Relaxed structures: Cs2FeCdC6N6

Biaxial strain was applied to Cs2FeCdC6N6 in the (001) plane. Positive strain is tensile. Indices refer to the conventional cell of the ordered crystal (Fm-3m). The atoms and the rest of the lattice relaxed, so that the only stress is the imposed one.

Cs2FeCdC6N6 (Fm-3m), -2.4% biaxial strain in the (001) plane, relaxed in PBE (VASP):
{"group": "I4/mmm", "cell": {"a": 7.462, "c": 11.014}, "sites": [["C", "4e", 0, 0, 0.1711], ["C", "8h", 0.1755, 0.1755, 0], ["Cd", "2b", 0, 0, 0.5], ["Cs", "4d", 0, 0.5, 0.25], ["Fe", "2a", 0, 0, 0], ["N", "4e", 0, 0, 0.2783], ["N", "8h", 0.2131, 0.2131, 0.5]]}

Cs2FeCdC6N6 (Fm-3m), -1.2% biaxial strain in the (001) plane, relaxed in PBE (VASP):
{"group": "I4/mmm", "cell": {"a": 7.554, "c": 10.912}, "sites": [["C", "4e", 0, 0, 0.1725], ["C", "8h", 0.1748, 0.1748, 0], ["Cd", "2b", 0, 0, 0.5], ["Cs", "4d", 0, 0.5, 0.25], ["Fe", "2a", 0, 0, 0], ["N", "4e", 0, 0, 0.2807], ["N", "8h", 0.2149, 0.2149, 0.5]]}

Cs2FeCdC6N6 (Fm-3m), +1.2% biaxial strain in the (001) plane, relaxed in PBE (VASP):
{"group": "I4/mmm", "cell": {"a": 7.738, "c": 10.719}, "sites": [["C", "4e", 0, 0, 0.1752], ["C", "8h", 0.1729, 0.1729, 0], ["Cd", "2b", 0, 0, 0.5], ["Cs", "4d", 0, 0.5, 0.25], ["Fe", "2a", 0, 0, 0], ["N", "4e", 0, 0, 0.2853], ["N", "8h", 0.2191, 0.2191, 0.5]]}

Cs2FeCdC6N6 (Fm-3m), +2.4% biaxial strain in the (001) plane, relaxed in PBE (VASP):
{"group": "I4/mmm", "cell": {"a": 7.829, "c": 10.631}, "sites": [["C", "4e", 0, 0, 0.1764], ["C", "8h", 0.1717, 0.1717, 0], ["Cd", "2b", 0, 0, 0.5], ["Cs", "4d", 0, 0.5, 0.25], ["Fe", "2a", 0, 0, 0], ["N", "4e", 0, 0, 0.2874], ["N", "8h", 0.2214, 0.2214, 0.5]]}

Cs2FeCdC6N6 (Fm-3m), +2.4% biaxial strain in the (001) plane, other dimensions held, relaxed in PBE (VASP):
{"group": "I4/mmm", "cell": {"a": 7.829, "c": 10.813}, "sites": [["C", "4e", 0, 0, 0.1752], ["C", "8h", 0.1722, 0.1722, 0], ["Cd", "2b", 0, 0, 0.5], ["Cs", "4d", 0, 0.5, 0.25], ["Fe", "2a", 0, 0, 0], ["N", "4e", 0, 0, 0.2845], ["N", "8h", 0.2208, 0.2208, 0.5]]}
